Computed properties of CrFe5Pd2 (I4/mmm)

This crystal was modelled from CrNi5Cu2 (I4/mmm) by replacing Ni by Fe, then replacing Cu by Pd.

Method
Structure relaxed by PBEsol in the program VASP. Relaxed separately: the machine-learned potential PET-OMat-S and r2SCAN (our DFT code).

Computing times, on virtual CPUs of a shared AMD EPYC server
Method | k-points | One run
PBEsol (VASP) | 10×10×10 | not given
v2-sregTM (VASP) | 10×10×10 | not given
r2SCAN (our DFT code) | 10×10×10 | 1.9 min on 1 CPU
PET-OMat-S | n/a | under 1 s on 1 CPU
PBEsol+DMFT (w2dynamics) | 10×10×10 | not given
One run is the wall time to compute the 8-atom cell from scratch, at fixed geometry with those k-points, plus any analysis of its bands, orbitals and charges, which differs between methods. DMFT's k-points and times are for primitive cells, which can have fewer atoms, and one run covers its bands and all the iterations of its loop.

The density of states is a broadened average over interpolated bands, and can be 20% or more from the value at the Fermi level itself. Bulk CrFe5Pd2 was computed with parallel spins. At its relaxed geometry under PBEsol, one antiparallel start ends about 85 meV per magnetic atom higher, and no other order was tried.

Structure
The crystal is tetragonal (I4/mmm). Its primitive cell in JSON:
{"lattice_angstrom": [[-3.6437, 0.0, 0.0], [0.0, 3.6437, 0.0], [1.8219, -1.8219, -7.1265]], "species": ["Cr", "Fe", "Fe", "Fe", "Fe", "Fe", "Pd", "Pd"], "fractional": [[0.0, 0.0, 0.0], [0.5, 0.5, 0.0], [0.8847, 0.3847, 0.7694], [0.1153, 0.6153, 0.2306], [0.3847, 0.8847, 0.7694], [0.6153, 0.1153, 0.2306], [0.7487, 0.7487, 0.4973], [0.2513, 0.2513, 0.5027]]}

Properties
Formation energy (eV/atom): PET-OMat-S gives 0.059
Spin moment per atom (μB): r2SCAN gives 2.36
Volume per atom (Å³): PET-OMat-S gives 12.75
Bulk modulus (GPa): PET-OMat-S gives 135
Density of states at E_F (states/eV per atom): r2SCAN gives 0.47

The hybrid HSE06 in our DFT code has no result, as its electronic state failed the program's own checks. Dynamical mean-field theory (PBEsol+DMFT in w2dynamics; U = 4.5 eV and J = 0.7 eV on Cr d; U = 6.6 eV and J = 0.82 eV on Fe d; U = 5.1 eV and J = 0.7 eV on Pd d) describes the paramagnet at 600 K. Such results depend on U and J. The paramagnet is a metal whose quasiparticles are damped, so its mass enhancement is rough. It has a mass enhancement of 3.0 and unscreened d moments of up to 1.5 μB.

Stability
At 0 K, PBEsol in our DFT code finds no imaginary vibration at the zone centre. In PBEsol it is unstable against its elements.